Relaxed structures: Ti2ReB2

In Ti2ReB2, one Re atom in 6 was replaced by Cr, W or Pb. All runs used one cell of 30 atoms, in which the atoms and the lattice relaxed.

Ti2ReB2 (P4/mbm), relaxed in PBEsol (VASP):
{"group": "P4/mbm", "cell": {"a": 5.9, "c": 3.14}, "sites": [["B", "4g", 0.109, 0.609, 0], ["Re", "2a", 0, 0, 0], ["Ti", "4h", 0.1801, 0.3199, 0.5]]}

Cr substituting for Re in Ti2ReB2 (P4/mbm), 1 in 6, relaxed in PBEsol (VASP):
{"group": "P4/m", "cell": {"a": 5.886, "c": 9.396}, "sites": [["B", "4j", 0.1103, 0.608, 0], ["B", "8l", 0.1084, 0.6091, 0.3327], ["Cr", "1c", 0.5, 0.5, 0], ["Re", "1a", 0, 0, 0], ["Re", "2g", 0, 0, 0.3325], ["Re", "2h", 0.5, 0.5, 0.3328], ["Ti", "4k", 0.1802, 0.3197, 0.5], ["Ti", "8l", 0.1828, 0.3205, 0.1653]]}

W substituting for Re in Ti2ReB2 (P4/mbm), 1 in 6, relaxed in PBEsol (VASP):
{"group": "P4/m", "cell": {"a": 5.917, "c": 9.417}, "sites": [["B", "4j", 0.1084, 0.6087, 0], ["B", "8l", 0.109, 0.6086, 0.3338], ["Re", "1a", 0, 0, 0], ["Re", "2g", 0, 0, 0.3337], ["Re", "2h", 0.5, 0.5, 0.3331], ["Ti", "4k", 0.1803, 0.3196, 0.5], ["Ti", "8l", 0.1797, 0.3187, 0.1669], ["W", "1c", 0.5, 0.5, 0]]}

Pb substituting for Re in Ti2ReB2 (P4/mbm), 1 in 6, relaxed in PBEsol (VASP):
{"group": "P4/m", "cell": {"a": 5.923, "c": 9.586}, "sites": [["B", "4j", 0.0858, 0.6168, 0], ["B", "8l", 0.1101, 0.6086, 0.3355], ["Pb", "1c", 0.5, 0.5, 0], ["Re", "1a", 0, 0, 0], ["Re", "2g", 0, 0, 0.3354], ["Re", "2h", 0.5, 0.5, 0.3384], ["Ti", "4k", 0.1788, 0.3203, 0.5], ["Ti", "8l", 0.1722, 0.3177, 0.1736]]}
